Relaxed structures: Zr2CS

The amount of Hf in Zr2CS was varied, by putting it in place of one Zr atom in cells of 32 and 8 atoms. In each cell the atoms and the lattice relaxed.

Zr2CS (P63/mmc), relaxed in LDA (GPAW):
{"group": "P6_3/mmc", "cell": {"a": 3.36, "c": 12.005}, "sites": [["C", "2a", 0, 0, 0], ["S", "2d", "1/3", "2/3", 0.75], ["Zr", "4f", "1/3", "2/3", 0.1013]]}

Zr2CS (P63/mmc), relaxed in LAK (VASP):
{"group": "P6_3/mmc", "cell": {"a": 3.46, "c": 12.31}, "sites": [["C", "2a", 0, 0, 0], ["S", "2d", "1/3", "2/3", 0.75], ["Zr", "4f", "1/3", "2/3", 0.0995]]}

Hf substituting for Zr in Zr2CS (P63/mmc), 6.25% Hf, relaxed in r2SCAN (VASP):
{"group": "P3m1", "cell": {"a": 6.851, "c": 12.184}, "sites": [["C", "1b", "1/3", "2/3", 0.0004], ["C", "1b", "1/3", "2/3", 0.4998], ["C", "3d", 0.3295, 0.1648, 0.4984], ["C", "3d", 0.3334, 0.1667, 0.0002], ["Hf", "1a", 0, 0, 0.4009], ["S", "1a", 0, 0, 0.75], ["S", "1c", "2/3", "1/3", 0.25], ["S", "3d", 0.1655, 0.3311, 0.2513], ["S", "3d", 0.5002, 0.0005, 0.7498], ["Zr", "1a", 0, 0, 0.1003], ["Zr", "1c", "2/3", "1/3", 0.5994], ["Zr", "1c", "2/3", "1/3", 0.8998], ["Zr", "3d", 0.0001, 0.5, 0.3996], ["Zr", "3d", 0.1667, 0.3333, 0.8999], ["Zr", "3d", 0.1668, 0.3337, 0.6001], ["Zr", "3d", 0.5001, 0.0002, 0.1006]]}

Hf substituting for Zr in Zr2CS (P63/mmc), 6.25% Hf, relaxed in PBEsol (VASP):
{"group": "P3m1", "cell": {"a": 6.771, "c": 12.1}, "sites": [["C", "1b", "1/3", "2/3", 0.0003], ["C", "1b", "1/3", "2/3", 0.4998], ["C", "3d", 0.3304, 0.1652, 0.4987], ["C", "3d", 0.3334, 0.1667, 0.0002], ["Hf", "1a", 0, 0, 0.3998], ["S", "1a", 0, 0, 0.75], ["S", "1c", "2/3", "1/3", 0.2501], ["S", "3d", 0.1656, 0.3313, 0.2511], ["S", "3d", 0.5002, 0.0004, 0.7498], ["Zr", "1a", 0, 0, 0.1012], ["Zr", "1c", "2/3", "1/3", 0.6005], ["Zr", "1c", "2/3", "1/3", 0.8988], ["Zr", "3d", 0.0001, 0.5001, 0.3987], ["Zr", "3d", 0.1667, 0.3333, 0.8989], ["Zr", "3d", 0.1667, 0.3335, 0.6011], ["Zr", "3d", 0.5001, 0.0002, 0.1015]]}

Hf substituting for Zr in Zr2CS (P63/mmc), 25% Hf, relaxed in r2SCAN (VASP):
8
Lattice="3.4132 0 0 -1.7066 2.9559 0 0 0 12.1551" pbc="T T T"
C 0 0 0.012
Zr 0 1.971 1.233
S 1.707 0.985 3.084
Hf 0 1.971 4.865
C 0 0 6.019
Zr 1.707 0.985 7.284
S 0 1.971 9.107
Zr 1.707 0.985 10.938

Hf substituting for Zr in Zr2CS (P63/mmc), 25% Hf, relaxed in PBEsol (VASP):
8
Lattice="3.3758 0 0 -1.6879 2.9235 0 0 0 12.074" pbc="T T T"
C 0 0 0.01
Zr 0 1.949 1.235
S 1.688 0.974 3.057
Hf 0 1.949 4.821
C 0 0 5.988
Zr 1.688 0.974 7.247
S 0 1.949 9.048
Zr 1.688 0.974 10.854

Hf substituting for Zr in Zr2CS (P63/mmc), 25% Hf, relaxed in LDA (GPAW):
8
Lattice="3.3507 0 0 -1.6754 2.9018 0 0 0 11.9722" pbc="T T T"
C 0 0 0.008
Zr 0 1.935 1.223
S 1.675 0.967 3.024
Hf 0 1.935 4.779
C 0 0 5.947
Zr 1.675 0.967 7.189
S 0 1.935 8.973
Zr 1.675 0.967 10.761

Hf substituting for Zr in Zr2CS (P63/mmc), 25% Hf, relaxed in LAK (VASP):
8
Lattice="3.4442 0 0 -1.7221 2.9828 0 0 0 12.263" pbc="T T T"
C 0 0 0.013
Zr 0 1.989 1.234
S 1.722 0.994 3.117
Hf 0 1.989 4.918
C 0 0 6.065
Zr 1.722 0.994 7.339
S 0 1.989 9.188
Zr 1.722 0.994 11.046
